Relaxed structures: As2S3

In As2S3, every S atom was replaced by O, Se or Te. Each began in the structure of As2S3, and the atoms and the lattice relaxed within its symmetry.

As2S3 (Pnma), relaxed in rVV10 (our DFT code):
{"group": "Pnma", "cell": {"a": 11.384, "b": 3.63, "c": 10.966}, "sites": [["As", "4c", 0.0486, 0.25, 0.829], ["As", "4c", 0.1322, 0.75, 0.5424], ["S", "4c", 0.0525, 0.25, 0.3747], ["S", "4c", 0.1302, 0.75, 0.944], ["S", "4c", 0.2055, 0.25, 0.6893]]}

As2S3 (Pnma), relaxed in LDA (CP2K):
{"group": "Pnma", "cell": {"a": 10.942, "b": 3.531, "c": 10.284}, "sites": [["As", "4c", 0.0381, 0.25, 0.8295], ["As", "4c", 0.1379, 0.75, 0.54], ["S", "4c", 0.0508, 0.25, 0.3685], ["S", "4c", 0.1296, 0.75, 0.9481], ["S", "4c", 0.2081, 0.25, 0.6918]]}

As2O3 (Pnma), unstable to distortion according to a learned potential, relaxed in rVV10 (our DFT code):
{"group": "Pnma", "cell": {"a": 9.353, "b": 3.105, "c": 9.769}, "sites": [["As", "4c", 0.0201, 0.75, 0.323], ["As", "4c", 0.1402, 0.25, 0.0397], ["O", "4c", 0.0527, 0.75, 0.9088], ["O", "4c", 0.1019, 0.25, 0.4082], ["O", "4c", 0.1604, 0.75, 0.1861]]}

As2O3 (Pnma), unstable to distortion according to a learned potential, relaxed in r2SCAN+D3(BJ) (our DFT code):
{"group": "Pnma", "cell": {"a": 9.371, "b": 2.998, "c": 9.998}, "sites": [["As", "4c", 0.0092, 0.75, 0.3248], ["As", "4c", 0.1331, 0.25, 0.047], ["O", "4c", 0.0591, 0.75, 0.9194], ["O", "4c", 0.092, 0.25, 0.4028], ["O", "4c", 0.1382, 0.75, 0.1898]]}

As2Se3 (Pnma), unstable to distortion according to a learned potential, relaxed in rVV10 (our DFT code):
{"group": "Pnma", "cell": {"a": 12.15, "b": 3.818, "c": 11.118}, "sites": [["As", "4c", 0.0449, 0.25, 0.8346], ["As", "4c", 0.1291, 0.75, 0.5458], ["Se", "4c", 0.0544, 0.25, 0.3635], ["Se", "4c", 0.1313, 0.75, 0.9552], ["Se", "4c", 0.2078, 0.25, 0.6925]]}

As2Te3 (Pnma), relaxed in rVV10 (our DFT code):
{"group": "Pnma", "cell": {"a": 13.671, "b": 4.094, "c": 11.309}, "sites": [["As", "4c", 0.0325, 0.25, 0.8429], ["As", "4c", 0.1208, 0.75, 0.557], ["Te", "4c", 0.0552, 0.25, 0.3412], ["Te", "4c", 0.1297, 0.75, 0.9686], ["Te", "4c", 0.2019, 0.25, 0.6996]]}

As2Se3 (Pnma), held on the lattice of As2S3, relaxed in rVV10 (our DFT code):
{"group": "Pnma", "cell": {"a": 11.384, "b": 3.63, "c": 10.965}, "sites": [["As", "4c", 0.0327, 0.25, 0.8349], ["As", "4c", 0.1382, 0.75, 0.5504], ["Se", "4c", 0.0592, 0.25, 0.3615], ["Se", "4c", 0.1337, 0.75, 0.9558], ["Se", "4c", 0.2165, 0.25, 0.7013]]}

As2Se3 (Pnma), held on the lattice of As2S3, relaxed in r2SCAN+D3(BJ) (our DFT code):
{"group": "Pnma", "cell": {"a": 11.185, "b": 3.533, "c": 11.075}, "sites": [["As", "4c", 0.0412, 0.25, 0.8302], ["As", "4c", 0.1375, 0.75, 0.5446], ["Se", "4c", 0.0582, 0.25, 0.3695], ["Se", "4c", 0.1333, 0.75, 0.9517], ["Se", "4c", 0.2153, 0.25, 0.6964]]}
